Relaxed structures: Ni5CuGe2

One point defect at a time was put into Ni5CuGe2: Cu vacancy; Ni-on-Cu antisite. The perfect cell has 32 atoms. Its lattice was held, and the atoms relaxed.

Ni5CuGe2 (Pbam), relaxed in r2SCAN:
{"group": "Pbam", "cell": {"a": 5.003, "b": 9.994, "c": 3.584}, "sites": [["Cu", "2c", 0, 0.5, 0], ["Ge", "4h", 0.23, 0.8691, 0.5], ["Ni", "2a", 0, 0, 0], ["Ni", "4g", 0.0184, 0.2513, 0], ["Ni", "4h", 0.2382, 0.6216, 0.5]]}

Ni5CuGe2 (Pbam), relaxed in PBEsol:
{"group": "Pbam", "cell": {"a": 4.991, "b": 9.969, "c": 3.574}, "sites": [["Cu", "2c", 0, 0.5, 0], ["Ge", "4h", 0.2305, 0.8692, 0.5], ["Ni", "2a", 0, 0, 0], ["Ni", "4g", 0.018, 0.2513, 0], ["Ni", "4h", 0.2382, 0.6216, 0.5]]}

A neutral Cu vacancy in Ni5CuGe2 (Pbam), 32-atom cell, relaxed in r2SCAN:
{"group": "C2/m", "cell": {"a": 10.006, "b": 7.167, "c": 9.994, "beta": 90.0}, "sites": [["Cu", "2d", 0, 0.5, 0.5], ["Cu", "4i", 0.25, 0, 0.9996], ["Ge", "8j", 0.1157, 0.2494, 0.8675], ["Ge", "8j", 0.1318, 0.2443, 0.3729], ["Ni", "2a", 0, 0, 0], ["Ni", "2b", 0, 0.5, 0], ["Ni", "4i", 0.0086, 0.5, 0.2519], ["Ni", "4i", 0.0087, 0, 0.2539], ["Ni", "4i", 0.2419, 0.5, 0.7503], ["Ni", "4i", 0.2421, 0, 0.7482], ["Ni", "4i", 0.2482, 0, 0.4996], ["Ni", "8j", 0.1178, 0.2469, 0.619], ["Ni", "8j", 0.1304, 0.2501, 0.1226]]}

A neutral Cu vacancy in Ni5CuGe2 (Pbam), 32-atom cell, relaxed in PBEsol:
{"group": "C2/m", "cell": {"a": 9.982, "b": 7.148, "c": 9.969, "beta": 90.0}, "sites": [["Cu", "2d", 0, 0.5, 0.5], ["Cu", "4i", 0.25, 0, 0.9996], ["Ge", "8j", 0.1161, 0.2495, 0.8677], ["Ge", "8j", 0.1311, 0.2435, 0.3733], ["Ni", "2a", 0, 0, 0], ["Ni", "2b", 0, 0.5, 0], ["Ni", "4i", 0.008, 0, 0.2536], ["Ni", "4i", 0.0083, 0.5, 0.252], ["Ni", "4i", 0.2422, 0.5, 0.7502], ["Ni", "4i", 0.2425, 0, 0.7483], ["Ni", "4i", 0.2487, 0, 0.5], ["Ni", "8j", 0.1182, 0.2468, 0.6193], ["Ni", "8j", 0.1303, 0.2501, 0.1227]]}

A neutral Ni-on-Cu antisite in Ni5CuGe2 (Pbam), 32-atom cell, relaxed in r2SCAN:
{"group": "C2/m", "cell": {"a": 10.006, "b": 7.167, "c": 9.994, "beta": 90.0}, "sites": [["Cu", "2d", 0, 0.5, 0.5], ["Cu", "4i", 0.25, 0.5, 0.9998], ["Ge", "8j", 0.1162, 0.2501, 0.8692], ["Ge", "8j", 0.1308, 0.2445, 0.3721], ["Ni", "2a", 0, 0, 0], ["Ni", "2b", 0, 0.5, 0], ["Ni", "2c", 0, 0, 0.5], ["Ni", "4i", 0.006, 0, 0.2505], ["Ni", "4i", 0.0079, 0.5, 0.2517], ["Ni", "4i", 0.2426, 0.5, 0.7506], ["Ni", "4i", 0.2441, 0, 0.7511], ["Ni", "4i", 0.2488, 0.5, 0.498], ["Ni", "8j", 0.1214, 0.2492, 0.6229], ["Ni", "8j", 0.1301, 0.25, 0.1224]]}

A neutral Ni-on-Cu antisite in Ni5CuGe2 (Pbam), 32-atom cell, relaxed in PBEsol:
{"group": "C2/m", "cell": {"a": 9.982, "b": 7.148, "c": 9.969, "beta": 90.0}, "sites": [["Cu", "2d", 0, 0.5, 0.5], ["Cu", "4i", 0.25, 0.5, 0.9998], ["Ge", "8j", 0.1164, 0.2501, 0.8694], ["Ge", "8j", 0.1307, 0.2447, 0.3722], ["Ni", "2a", 0, 0, 0], ["Ni", "2b", 0, 0.5, 0], ["Ni", "2c", 0, 0, 0.5], ["Ni", "4i", 0.0059, 0, 0.2505], ["Ni", "4i", 0.0078, 0.5, 0.2517], ["Ni", "4i", 0.2427, 0.5, 0.7507], ["Ni", "4i", 0.2442, 0, 0.7511], ["Ni", "4i", 0.2488, 0.5, 0.4981], ["Ni", "8j", 0.1215, 0.2493, 0.6229], ["Ni", "8j", 0.1301, 0.25, 0.1224]]}
